Relaxed structures: In2PSb

Films of In2PSb were cut with (010) or (100) faces. Each has the bulk's composition, and bare surfaces. Indices refer to the conventional cell of the ordered crystal (Ima2). On the cubic axes of the simpler crystal in which P and Sb aren't told apart, (010) is of the type {110} and (100) is of the type {110}. The in-plane lattice was held at the bulk's, and all atoms relaxed.

The (010) surface of In2PSb (Ima2), 11.0 Å film, relaxed in r2SCAN:
40
Lattice="12.4646 0 0 0 8.8046 0 0 0 22.0342" pbc="T T F"
Sb 4.902 6.603 6.215
Sb 10.371 6.603 6.278
P 5.046 2.201 6.487
P 10.53 2.201 6.6
In 11.827 0.073 7.018
In 11.827 4.329 7.018
In 6.191 0.068 7.233
In 6.191 4.334 7.233
In 3.371 2.201 8.435
Sb 1.678 4.438 8.6
Sb 1.678 8.769 8.6
In 3.49 6.603 8.694
In 9.305 2.201 8.872
P 7.961 4.432 9.043
In 9.421 6.603 8.975
P 7.961 8.775 9.043
Sb 4.738 2.201 10.909
In 0.121 4.501 10.979
P 4.803 6.603 10.978
In 0.121 8.706 10.979
Sb 10.97 2.201 11.126
In 6.353 4.501 11.055
P 11.036 6.603 11.057
In 6.353 8.706 11.055
P 1.729 4.432 12.991
P 1.729 8.775 12.991
In 3.188 6.603 13.059
In 3.073 2.201 13.162
In 9.723 6.603 13.34
Sb 7.91 4.438 13.434
Sb 7.91 8.769 13.434
In 9.603 2.201 13.6
In 12.423 0.068 14.802
In 12.423 4.334 14.802
In 5.594 0.073 15.016
In 5.594 4.329 15.016
P 4.298 2.201 15.434
P 11.279 2.201 15.548
Sb 4.139 6.603 15.756
Sb 11.134 6.603 15.819

The (010) surface of In2PSb (Ima2), 11.0 Å film, relaxed in PBEsol:
40
Lattice="12.3984 0 0 0 8.7574 0 0 0 22.0342" pbc="T T F"
Sb 4.866 6.568 6.24
Sb 10.3 6.568 6.303
P 5.021 2.189 6.49
P 10.468 2.189 6.619
In 11.755 0.067 7.062
In 11.755 4.312 7.062
In 6.149 0.066 7.272
In 6.149 4.313 7.272
In 3.354 2.189 8.429
Sb 1.676 4.419 8.615
Sb 1.676 8.717 8.615
In 3.489 6.568 8.721
In 9.261 2.189 8.886
In 9.377 6.568 8.992
P 7.926 4.409 9.059
P 7.926 8.727 9.059
Sb 4.705 2.189 10.896
In 0.122 4.472 10.977
P 4.789 6.568 10.984
In 0.122 8.664 10.977
Sb 10.905 2.189 11.139
In 6.321 4.472 11.058
P 10.988 6.568 11.051
In 6.321 8.664 11.058
P 1.727 4.409 12.975
In 3.178 6.568 13.042
P 1.727 8.727 12.975
In 3.061 2.189 13.149
In 9.689 6.568 13.313
Sb 7.875 4.419 13.419
Sb 7.875 8.717 13.419
In 9.553 2.189 13.605
In 12.349 0.066 14.763
In 12.349 4.313 14.763
In 5.556 0.067 14.973
In 5.556 4.312 14.973
P 4.269 2.189 15.415
P 11.22 2.189 15.544
Sb 4.1 6.568 15.732
Sb 11.065 6.568 15.794

The (100) surface of In2PSb (Ima2), 10.9 Å film, relaxed in r2SCAN:
40
Lattice="8.833 0 0 0 12.4646 0 0 0 21.7559" pbc="T T F"
Sb 6.681 4.824 6.096
Sb 6.568 11.056 6.096
P 2.16 4.684 6.395
P 2.256 10.916 6.395
In 4.34 3.508 6.826
In 0.077 9.741 6.826
In 0.071 3.396 7.107
In 4.345 9.628 7.107
In 2.329 6.137 8.52
In 2.088 12.37 8.52
Sb 4.452 1.414 8.625
Sb 8.797 7.646 8.625
P 8.805 1.406 8.742
In 6.498 6.018 8.689
P 4.445 7.638 8.742
In 6.752 12.251 8.689
In 8.735 2.909 10.878
In 4.524 3.079 10.878
Sb 2.189 4.606 10.878
P 6.636 4.551 10.878
In 4.515 9.141 10.878
In 8.726 9.311 10.878
Sb 2.227 10.838 10.878
P 6.613 10.783 10.878
P 8.805 1.406 13.014
P 4.445 7.638 13.014
Sb 4.452 1.414 13.131
In 6.498 6.018 13.067
Sb 8.797 7.646 13.131
In 6.752 12.251 13.067
In 2.329 6.137 13.236
In 2.088 12.37 13.236
In 0.071 3.396 14.649
In 4.345 9.628 14.649
In 4.34 3.508 14.93
In 0.077 9.741 14.93
P 2.16 4.684 15.361
P 2.256 10.916 15.361
Sb 6.681 4.824 15.66
Sb 6.568 11.056 15.66

The (100) surface of In2PSb (Ima2), 10.9 Å film, relaxed in PBEsol:
40
Lattice="8.7816 0 0 0 12.3984 0 0 0 21.7559" pbc="T T F"
Sb 6.657 4.811 6.122
Sb 6.516 11.01 6.122
P 2.149 4.665 6.406
P 2.242 10.864 6.406
In 4.325 3.502 6.864
In 0.066 9.701 6.864
In 0.076 3.385 7.151
In 4.315 9.584 7.151
In 2.316 6.102 8.528
In 2.074 12.301 8.528
Sb 4.429 1.401 8.637
Sb 8.743 7.6 8.637
In 6.459 5.974 8.71
In 6.713 12.173 8.71
P 8.751 1.389 8.757
P 4.421 7.589 8.757
In 8.681 2.887 10.878
In 4.488 3.062 10.878
P 6.596 4.517 10.878
Sb 2.167 4.585 10.878
In 4.492 9.086 10.878
In 8.684 9.261 10.878
P 6.576 10.716 10.878
Sb 2.224 10.785 10.878
P 8.751 1.389 12.999
In 6.459 5.974 13.046
P 4.421 7.589 12.999
In 6.713 12.173 13.046
Sb 4.429 1.401 13.118
Sb 8.743 7.6 13.118
In 2.316 6.102 13.228
In 2.074 12.301 13.228
In 0.076 3.385 14.605
In 4.315 9.584 14.605
In 4.325 3.502 14.892
In 0.066 9.701 14.892
P 2.149 4.665 15.349
P 2.242 10.864 15.349
Sb 6.657 4.811 15.634
Sb 6.516 11.01 15.634
